Relaxed structures: IrSnTe4

Films of IrSnTe4 with (010) faces were cut to different thicknesses. Each has the bulk's composition, and bare surfaces. Indices refer to the conventional cell of the ordered crystal (C2/m). The in-plane lattice was held at the bulk's, and all atoms relaxed.

The (010) surface of IrSnTe4 (C2/m), 4.1 Å film, relaxed in PBEsol (VASP):
12
Lattice="11.0486 0.0113 0 -0.3372 7.2232 0 0 0 15.0377" pbc="T T F"
Sn 5.356 3.617 6.259
Te 3.493 1.203 6.487
Te 7.218 6.032 6.487
Te 9.534 1.634 6.871
Te 1.177 5.601 6.871
Ir 5.524 0.006 7.369
Ir -0.169 3.612 7.669
Te 6.87 1.995 8.166
Te 3.841 5.24 8.166
Te 1.862 2.414 8.551
Te 8.849 4.82 8.551
Sn 0 0 8.779

The (010) surface of IrSnTe4 (C2/m), 6.1 Å film, relaxed in PBEsol (VASP):
18
Lattice="11.0486 0.0113 0 -0.3372 7.2232 0 0 0 17.0754" pbc="T T F"
Te 9.649 1.488 6.269
Te 1.062 5.747 6.269
Te 4.021 1.133 6.638
Te 6.69 6.101 6.638
Ir -0.169 3.612 6.801
Sn 5.356 3.617 6.892
Sn 0 0 8.538
Ir 5.524 0.006 8.538
Te 7.208 2.053 8.538
Te 1.425 2.611 8.538
Te 9.286 4.623 8.538
Te 3.503 5.182 8.538
Sn 5.356 3.617 10.184
Ir -0.169 3.612 10.274
Te 4.021 1.133 10.438
Te 6.69 6.101 10.438
Te 9.649 1.488 10.807
Te 1.062 5.747 10.807

The (010) surface of IrSnTe4 (C2/m), 8.2 Å film, relaxed in PBEsol (VASP):
24
Lattice="11.0486 0.0113 0 -0.3372 7.2232 0 0 0 19.1132" pbc="T T F"
Te 9.594 1.522 6.447
Te 1.118 5.712 6.447
Te 3.944 1.087 6.536
Te 6.768 6.147 6.536
Sn 5.356 3.617 6.563
Ir -0.169 3.612 7.005
Ir 5.524 0.006 8.361
Te 7 2.187 8.414
Te 3.711 5.047 8.414
Sn 0 0 8.565
Te 1.329 2.618 8.775
Te 9.383 4.617 8.775
Te 4.027 0.999 10.338
Te 6.684 6.235 10.338
Sn 5.356 3.617 10.548
Te 9.404 1.441 10.699
Te 1.308 5.793 10.699
Ir -0.169 3.612 10.752
Ir 5.524 0.006 12.108
Sn 0 0 12.55
Te 1.412 2.53 12.577
Te 9.299 4.704 12.577
Te 6.811 2.106 12.666
Te 3.901 5.128 12.666
